Orthorhombic Mg2In2IBr3Cl2 from first principles

This crystal was built from MgInCl3 (Pm-3m) by replacing 66.7% of the Cl by Br in an ordered pattern, then replacing 25% of the Br by I in an ordered pattern.

How was it computed?
Structure relaxed by HSE06 in our DFT code. Relaxed separately: r2SCAN (our DFT code) and the machine-learned potential MACE-MPA-0.

Computing times, on virtual CPUs of a shared AMD EPYC server
Method | k-points | One run
HSE06 (our DFT code) | 5×5×5 | 56 s on 6 CPUs
r2SCAN (our DFT code) | 5×5×5 | 56 s on 1 CPU
MS2 (VASP) | 5×5×5 | not given
TPSSh (VASP) | 2×2×2 | not given
MACE-MPA-0 | n/a | under 1 s on 1 CPU
One run is the wall time to compute the 10-atom cell from scratch, at fixed geometry with those k-points, plus any analysis of its bands, orbitals and charges, which differs between methods. Semilocal runs correct the energies, forces and stresses of TPSSh (VASP) for a coarse k-mesh, and a single run's time leaves them out.

A machine-learned potential finds that this structure, once disturbed, distorts and gains at least 18 meV per atom. Spin-orbit coupling is left out of the properties listed below, though the crystal holds I. The formation energy's elemental references include the Br2 molecule and the I2 molecule.

Where are the atoms?
The crystal is orthorhombic (Fmmm). Its primitive cell in extended XYZ format, in Å:
10
Lattice="-3.9987 -4.8667 -3.9987 3.9987 -4.8667 3.9987 -3.7859 4.8667 3.7859" pbc="T T T"
Mg 3.92 -4.867 3.92
Mg 0.079 -4.867 0.079
I -1.999 -4.867 -1.999
Br 1.999 -4.867 1.999
Br -1.893 -4.867 1.893
Br -1.893 0 1.893
Cl 0 -7.3 0
Cl 0 -2.433 0
In 0.106 -2.433 3.892
In -3.892 -2.433 -0.106

What does the calculation predict?
Band gap (eV): HSE06 gives 3.20, r2SCAN gives 2.79
Formation energy (eV/atom): HSE06 gives −1.287, r2SCAN gives −1.405, MACE-MPA-0 gives −1.276
Volume per atom (Å³): HSE06 gives 29.47, r2SCAN gives 29.19, MACE-MPA-0 gives 29.78
Bulk modulus (GPa): MACE-MPA-0 gives 30

In HSE06 the gap is direct in this ordered cell.

What is known of its stability?
At 0 K, HSE06 finds it unstable, with imaginary vibration at the zone centre (down to 46i cm⁻¹).